Relaxed structures: Ta2MoRh9

One point defect at a time was put into Ta2MoRh9: Rh vacancy (site 2 of 4); Ta vacancy; Mo-on-Ta antisite. The perfect cell has 48 atoms. Its lattice was held, and the atoms relaxed.

Ta2MoRh9 (P4/mmm), relaxed in r2SCAN:
{"group": "P4/mmm", "cell": {"a": 3.851, "c": 11.568}, "sites": [["Mo", "1a", 0, 0, 0], ["Rh", "1c", 0.5, 0.5, 0], ["Rh", "2e", 0, 0.5, 0.5], ["Rh", "2h", 0.5, 0.5, 0.3318], ["Rh", "4i", 0, 0.5, 0.1628], ["Ta", "2g", 0, 0, 0.3343]]}

Ta2MoRh9 (P4/mmm), relaxed in PBEsol:
{"group": "P4/mmm", "cell": {"a": 3.833, "c": 11.515}, "sites": [["Mo", "1a", 0, 0, 0], ["Rh", "1c", 0.5, 0.5, 0], ["Rh", "2e", 0, 0.5, 0.5], ["Rh", "2h", 0.5, 0.5, 0.3318], ["Rh", "4i", 0, 0.5, 0.1627], ["Ta", "2g", 0, 0, 0.3342]]}

A neutral Rh vacancy (site 2 of 4) in Ta2MoRh9 (P4/mmm), 48-atom cell, relaxed in r2SCAN:
{"group": "Immm", "cell": {"a": 7.702, "b": 7.702, "c": 23.137}, "sites": [["Mo", "8m", 0.2489, 0.5, 0.2501], ["Rh", "2b", 0, 0.5, 0.5], ["Rh", "2c", 0, 0, 0.5], ["Rh", "2d", 0, 0.5, 0], ["Rh", "4i", 0, 0, 0.1682], ["Rh", "4i", 0, 0, 0.3309], ["Rh", "4j", 0, 0.5, 0.1688], ["Rh", "4j", 0, 0.5, 0.3322], ["Rh", "8l", 0, 0.2487, 0.0836], ["Rh", "8l", 0, 0.2501, 0.25], ["Rh", "8l", 0, 0.2508, 0.4159], ["Rh", "8n", 0.2478, 0.2479, 0], ["Rh", "16o", 0.2497, 0.2497, 0.3317], ["Ta", "8m", 0.2416, 0, 0.0801], ["Ta", "8m", 0.2474, 0, 0.417]]}

A neutral Rh vacancy (site 2 of 4) in Ta2MoRh9 (P4/mmm), 48-atom cell, relaxed in PBEsol:
{"group": "Immm", "cell": {"a": 7.665, "b": 7.665, "c": 23.029}, "sites": [["Mo", "8m", 0.2491, 0.5, 0.25], ["Rh", "2b", 0, 0.5, 0.5], ["Rh", "2c", 0, 0, 0.5], ["Rh", "2d", 0, 0.5, 0], ["Rh", "4i", 0, 0, 0.1682], ["Rh", "4i", 0, 0, 0.3309], ["Rh", "4j", 0, 0.5, 0.1689], ["Rh", "4j", 0, 0.5, 0.3323], ["Rh", "8l", 0, 0.2491, 0.0836], ["Rh", "8l", 0, 0.2501, 0.25], ["Rh", "8l", 0, 0.251, 0.4159], ["Rh", "8n", 0.2478, 0.2483, 0], ["Rh", "16o", 0.2497, 0.2498, 0.3316], ["Ta", "8m", 0.242, 0, 0.0803], ["Ta", "8m", 0.2477, 0, 0.4169]]}

A neutral Ta vacancy in Ta2MoRh9 (P4/mmm), 48-atom cell, relaxed in r2SCAN:
{"group": "I4mm", "cell": {"a": 7.702, "c": 23.137}, "sites": [["Mo", "2a", 0, 0, 0.0005], ["Mo", "2a", 0, 0, 0.4984], ["Mo", "4b", 0, 0.5, 0.0036], ["Rh", "8c", 0.2493, 0.2493, 0.166], ["Rh", "8c", 0.2494, 0.2494, 0.4999], ["Rh", "8c", 0.2498, 0.2498, 0.8343], ["Rh", "8d", 0, 0.2486, 0.7499], ["Rh", "8d", 0, 0.2491, 0.5814], ["Rh", "8d", 0, 0.2494, 0.2499], ["Rh", "8d", 0, 0.2501, 0.9182], ["Rh", "8d", 0, 0.2504, 0.4188], ["Rh", "8d", 0, 0.2504, 0.0815], ["Ta", "2a", 0, 0, 0.3326], ["Ta", "2a", 0, 0, 0.667], ["Ta", "2a", 0, 0, 0.8344], ["Ta", "4b", 0, 0.5, 0.1674], ["Ta", "4b", 0, 0.5, 0.3294]]}

A neutral Ta vacancy in Ta2MoRh9 (P4/mmm), 48-atom cell, relaxed in PBEsol:
{"group": "I4mm", "cell": {"a": 7.665, "c": 23.029}, "sites": [["Mo", "2a", 0, 0, 0.0007], ["Mo", "2a", 0, 0, 0.4987], ["Mo", "4b", 0, 0.5, 0.0032], ["Rh", "8c", 0.2488, 0.2488, 0.166], ["Rh", "8c", 0.2495, 0.2495, 0.4999], ["Rh", "8c", 0.2498, 0.2498, 0.8343], ["Rh", "8d", 0, 0.2488, 0.7498], ["Rh", "8d", 0, 0.2492, 0.2498], ["Rh", "8d", 0, 0.2493, 0.5814], ["Rh", "8d", 0, 0.25, 0.0815], ["Rh", "8d", 0, 0.2501, 0.9183], ["Rh", "8d", 0, 0.2503, 0.4189], ["Ta", "2a", 0, 0, 0.3325], ["Ta", "2a", 0, 0, 0.6669], ["Ta", "2a", 0, 0, 0.8342], ["Ta", "4b", 0, 0.5, 0.1673], ["Ta", "4b", 0, 0.5, 0.3297]]}

A neutral Mo-on-Ta antisite in Ta2MoRh9 (P4/mmm), 48-atom cell, relaxed in r2SCAN:
{"group": "I4mm", "cell": {"a": 7.702, "c": 23.137}, "sites": [["Mo", "2a", 0, 0, 0.1674], ["Mo", "2a", 0, 0, 0.5002], ["Mo", "2a", 0, 0, 0.9996], ["Mo", "4b", 0, 0.5, 0.5], ["Rh", "8c", 0.2479, 0.2479, 0.1659], ["Rh", "8c", 0.2497, 0.2497, 0.3339], ["Rh", "8c", 0.2499, 0.2499, 0.0002], ["Rh", "8d", 0, 0.2477, 0.2491], ["Rh", "8d", 0, 0.248, 0.0821], ["Rh", "8d", 0, 0.2501, 0.9185], ["Rh", "8d", 0, 0.2501, 0.4187], ["Rh", "8d", 0, 0.2501, 0.5818], ["Rh", "8d", 0, 0.2504, 0.7498], ["Ta", "2a", 0, 0, 0.3332], ["Ta", "2a", 0, 0, 0.6672], ["Ta", "2a", 0, 0, 0.8327], ["Ta", "4b", 0, 0.5, 0.167], ["Ta", "4b", 0, 0.5, 0.333]]}

A neutral Mo-on-Ta antisite in Ta2MoRh9 (P4/mmm), 48-atom cell, relaxed in PBEsol:
{"group": "I4mm", "cell": {"a": 7.665, "c": 23.029}, "sites": [["Mo", "2a", 0, 0, 0.1673], ["Mo", "2a", 0, 0, 0.5002], ["Mo", "2a", 0, 0, 0.9997], ["Mo", "4b", 0, 0.5, 0.5], ["Rh", "8c", 0.2478, 0.2478, 0.1659], ["Rh", "8c", 0.2497, 0.2497, 0.3339], ["Rh", "8c", 0.2499, 0.2499, 0.0002], ["Rh", "8d", 0, 0.2477, 0.2491], ["Rh", "8d", 0, 0.2479, 0.0821], ["Rh", "8d", 0, 0.2501, 0.9186], ["Rh", "8d", 0, 0.2501, 0.4187], ["Rh", "8d", 0, 0.2502, 0.5817], ["Rh", "8d", 0, 0.2504, 0.7498], ["Ta", "2a", 0, 0, 0.3332], ["Ta", "2a", 0, 0, 0.6671], ["Ta", "2a", 0, 0, 0.8327], ["Ta", "4b", 0, 0.5, 0.167], ["Ta", "4b", 0, 0.5, 0.333]]}
